Relaxed structures: Ni4Pt2Si3

A uniaxial stress strained Ni4Pt2Si3 along [010]. Positive strain is tensile. Indices refer to the conventional cell of the ordered crystal (Amm2). The atoms and the rest of the lattice relaxed, so that the only stress is the imposed one.

Ni4Pt2Si3 (Amm2), -0.5% uniaxial strain along [010], relaxed in PBE (VASP):
{"group": "Amm2", "cell": {"a": 3.334, "b": 11.008, "c": 6.259}, "sites": [["Ni", "2a", 0, 0, 0.739], ["Ni", "2b", 0.5, 0, 0.4084], ["Ni", "4e", 0.5, 0.1802, 0.7817], ["Pt", "4d", 0, 0.1376, 0.1375], ["Si", "2b", 0.5, 0, 0.9915], ["Si", "4d", 0, 0.1592, 0.5114]]}

Ni4Pt2Si3 (Amm2), +0.5% uniaxial strain along [010], relaxed in PBE (VASP):
{"group": "Amm2", "cell": {"a": 3.303, "b": 11.118, "c": 6.261}, "sites": [["Ni", "2a", 0, 0, 0.7375], ["Ni", "2b", 0.5, 0, 0.4066], ["Ni", "4e", 0.5, 0.1795, 0.7824], ["Pt", "4d", 0, 0.1386, 0.1377], ["Si", "2b", 0.5, 0, 0.9924], ["Si", "4d", 0, 0.1594, 0.5117]]}

Ni4Pt2Si3 (Amm2), +1% uniaxial strain along [010], relaxed in PBE (VASP):
{"group": "Amm2", "cell": {"a": 3.285, "b": 11.173, "c": 6.265}, "sites": [["Ni", "2a", 0, 0, 0.7368], ["Ni", "2b", 0.5, 0, 0.4056], ["Ni", "4e", 0.5, 0.1792, 0.7827], ["Pt", "4d", 0, 0.1392, 0.1379], ["Si", "2b", 0.5, 0, 0.9929], ["Si", "4d", 0, 0.1593, 0.5117]]}

Ni4Pt2Si3 (Amm2), +1% uniaxial strain along [010], other dimensions held, relaxed in PBE (VASP):
{"group": "Amm2", "cell": {"a": 3.319, "b": 11.173, "c": 6.258}, "sites": [["Ni", "2a", 0, 0, 0.7382], ["Ni", "2b", 0.5, 0, 0.4062], ["Ni", "4e", 0.5, 0.179, 0.7814], ["Pt", "4d", 0, 0.1388, 0.1375], ["Si", "2b", 0.5, 0, 0.9935], ["Si", "4d", 0, 0.1593, 0.5121]]}
